TiMo3Se7Te (P3m1)

TiMo3Se7Te was derived from NbW3Se7Te (P3m1; itself made from WSe2 by substitution) by replacing W by Mo, then replacing Nb by Ti.

We optimised the atoms and lattice with plane-wave r2SCAN+D3(BJ) in VASP, keeping the symmetry. We then ran the hybrid HSE06+D3(BJ) (VASP) on the result. For comparison we relaxed it with rev-vdW-DF2 (VASP).

Computing times, on virtual CPUs of a shared Intel Xeon server
Method | k-points | One run
r2SCAN+D3(BJ) (VASP) | 12×12×1 | not given
r2SCAN+D3(BJ) (GPAW) | 12×12×1 | 13 min on 8 CPUs
rev-vdW-DF2 (VASP) | 12×12×1 | not given
HSE06+D3(BJ) (VASP) | 12×12×1 | not given
One run is the wall time to compute the 12-atom cell from scratch, at fixed geometry with those k-points, plus any analysis of its bands, orbitals and charges, which differs between methods. HSE06+D3(BJ) (VASP) takes its exact exchange from every second k-point along each axis.

HSE06+D3(BJ) tends to make a metal's bands too wide and its moments too large, so a GGA is often nearer to measurement. The density of states is a broadened average over interpolated bands, and can be 20% or more from the value at the Fermi level itself.

The crystal is trigonal (P3m1). Its primitive cell in extended XYZ format, in Å:
12
Lattice="3.3733 0 0 -1.6867 2.9214 0 0 0 26.061" pbc="T T T"
Se 0 1.948 11.444
Se 1.687 0.974 4.996
Se 0 1.948 8.177
Se 1.687 0.974 1.744
Se 1.687 0.974 17.879
Se 0 1.948 20.994
Se 1.687 0.974 14.614
Ti 0 1.948 3.374
Te 0 1.948 24.481
Mo 1.687 0.974 9.812
Mo 1.687 0.974 22.603
Mo 0 1.948 16.248

Method | Formation energy (eV/atom) | Volume per atom (Å³) | Density of states within 0.4 eV of E_F (states/eV per atom)
r2SCAN+D3(BJ) | −0.782 | 21.40 | 0.19
HSE06+D3(BJ) | n/a | n/a | 0.11
rev-vdW-DF2 | −0.699 | 21.37 | 0.23

It has no band gap in r2SCAN+D3(BJ), and the states at the Fermi level are mainly Ti d and Mo d. It has none in HSE06+D3(BJ) either. The tight-binding model GFN1-xTB disagrees on the density of states within 0.4 eV of E_F, giving 0.40 states/eV per atom.